Relaxed structures: Ta4Mo2RuCo

Biaxial strain was applied to Ta4Mo2RuCo in the (0001) plane. Positive strain is tensile. Indices refer to the conventional cell of the ordered crystal (R-3m). On the cubic axes of the simpler crystal in which Co and Ru aren't told apart, (0001) is of the type {111}. The atoms and the rest of the lattice relaxed, so that the only stress is the imposed one.

Ta4Mo2RuCo (R-3m), -2% biaxial strain in the (0001) plane, spin-polarized, relaxed in PBEsol (VASP):
{"group": "R-3m", "cell": {"a": 4.358, "c": 22.205}, "sites": [["Co", "3b", 0, 0, 0.5], ["Mo", "6c", 0, 0, 0.2491], ["Ru", "3a", 0, 0, 0], ["Ta", "6c", 0, 0, 0.126], ["Ta", "6c", 0, 0, 0.3761]]}

Ta4Mo2RuCo (R-3m), -1% biaxial strain in the (0001) plane, spin-polarized, relaxed in PBEsol (VASP):
{"group": "R-3m", "cell": {"a": 4.403, "c": 21.972}, "sites": [["Co", "3b", 0, 0, 0.5], ["Mo", "6c", 0, 0, 0.2492], ["Ru", "3a", 0, 0, 0], ["Ta", "6c", 0, 0, 0.1259], ["Ta", "6c", 0, 0, 0.3761]]}

Ta4Mo2RuCo (R-3m), +1% biaxial strain in the (0001) plane, spin-polarized, relaxed in PBEsol (VASP):
{"group": "R-3m", "cell": {"a": 4.491, "c": 21.565}, "sites": [["Co", "3b", 0, 0, 0.5], ["Mo", "6c", 0, 0, 0.2494], ["Ru", "3a", 0, 0, 0], ["Ta", "6c", 0, 0, 0.1256], ["Ta", "6c", 0, 0, 0.3761]]}

Ta4Mo2RuCo (R-3m), +2% biaxial strain in the (0001) plane, spin-polarized, relaxed in PBEsol (VASP):
{"group": "R-3m", "cell": {"a": 4.536, "c": 21.388}, "sites": [["Co", "3b", 0, 0, 0.5], ["Mo", "6c", 0, 0, 0.2495], ["Ru", "3a", 0, 0, 0], ["Ta", "6c", 0, 0, 0.1255], ["Ta", "6c", 0, 0, 0.3761]]}

Ta4Mo2RuCo (R-3m), +2% biaxial strain in the (0001) plane, other dimensions held, spin-polarized, relaxed in PBEsol (VASP):
{"group": "R-3m", "cell": {"a": 4.536, "c": 21.759}, "sites": [["Co", "3b", 0, 0, 0.5], ["Mo", "6c", 0, 0, 0.2494], ["Ru", "3a", 0, 0, 0], ["Ta", "6c", 0, 0, 0.1255], ["Ta", "6c", 0, 0, 0.376]]}
